Relaxed structures: Y2O3

The outermost plane of Y on both faces of a (0001) film of Y2O3 was replaced by Al, Sc or Ga. The film has 20 atoms in its cell. They relaxed, at the in-plane lattice that an earlier step gave it.

A (0001) film of Y2O3, about 10 Å thick, relaxed in PBEsol (VASP):
20
Lattice="5.754 0 0 -2.877 4.9831 0 0 0 22.2056" pbc="T T F"
Y 2.877 1.661 6.825
O -0.898 1.557 7.37
O 1.978 3.427 7.37
O -1.08 4.982 7.37
Y 0 3.322 8.29
Y 0 0 8.797
O 0.856 1.836 9.833
O -1.715 3.324 9.833
O 0.859 4.806 9.833
Y 2.877 1.661 10.741
Y 0 3.322 11.465
O 2.018 0.177 12.373
O 4.592 1.659 12.373
O 2.021 3.147 12.373
Y 0 0 13.409
Y 2.877 1.661 13.915
O 3.957 0.001 14.836
O 0.899 1.556 14.836
O 3.775 3.426 14.836
Y 0 3.322 15.38

A (0001) film of Y2O3, about 10 Å thick, with Al for the outermost Y, relaxed in PBEsol (VASP):
20
Lattice="5.754 0 0 -2.877 4.9831 0 0 0 21.5558" pbc="T T F"
Al 2.877 1.661 7.14
O 1.921 0.223 7.197
O 4.601 1.553 7.197
O 2.109 3.208 7.197
Y 0 3.322 7.894
Y 0 0 8.503
O 0.828 1.846 9.513
O -1.692 3.343 9.513
O 0.864 4.777 9.513
Y 2.877 1.661 10.458
Y 0 3.322 11.098
O 2.013 0.206 12.043
O 4.569 1.641 12.043
O 2.049 3.137 12.043
Y 0 0 13.053
Y 2.877 1.661 13.662
O 0.768 1.775 14.359
Al 0 3.322 14.416
O -1.724 3.431 14.359
O 0.956 4.761 14.359

A (0001) film of Y2O3, about 10 Å thick, with Sc for the outermost Y, relaxed in PBEsol (VASP):
20
Lattice="5.754 0 0 -2.877 4.9831 0 0 0 21.5558" pbc="T T F"
Sc 2.877 1.661 6.799
O 1.833 0.079 7.101
O 4.769 1.548 7.101
O 2.029 3.356 7.101
Y 0 3.322 7.927
Y 0 0 8.48
O 0.86 1.844 9.501
O -1.71 3.316 9.501
O 0.85 4.806 9.501
Y 2.877 1.661 10.443
Y 0 3.322 11.113
O 2.027 0.177 12.054
O 4.587 1.667 12.054
O 2.017 3.139 12.054
Y 0 0 13.076
Y 2.877 1.661 13.629
O 0.848 1.627 14.455
O -1.892 3.435 14.455
O 1.044 4.904 14.455
Sc 0 3.322 14.756

A (0001) film of Y2O3, about 10 Å thick, with Ga for the outermost Y, relaxed in PBEsol (VASP):
20
Lattice="5.754 0 0 -2.877 4.9831 0 0 0 21.5558" pbc="T T F"
Ga 2.877 1.661 7.105
O 1.876 0.176 7.178
O 4.664 1.537 7.178
O 2.091 3.271 7.178
Y 0 3.322 7.904
Y 0 0 8.531
O 0.83 1.85 9.518
O -1.69 3.34 9.518
O 0.86 4.777 9.518
Y 2.877 1.661 10.442
Y 0 3.322 11.113
O 2.017 0.207 12.038
O 4.567 1.643 12.038
O 2.047 3.133 12.038
Y 0 0 13.025
Y 2.877 1.661 13.652
O 0.786 1.712 14.378
O -1.787 3.446 14.378
O 1.001 4.807 14.378
Ga 0 3.322 14.451
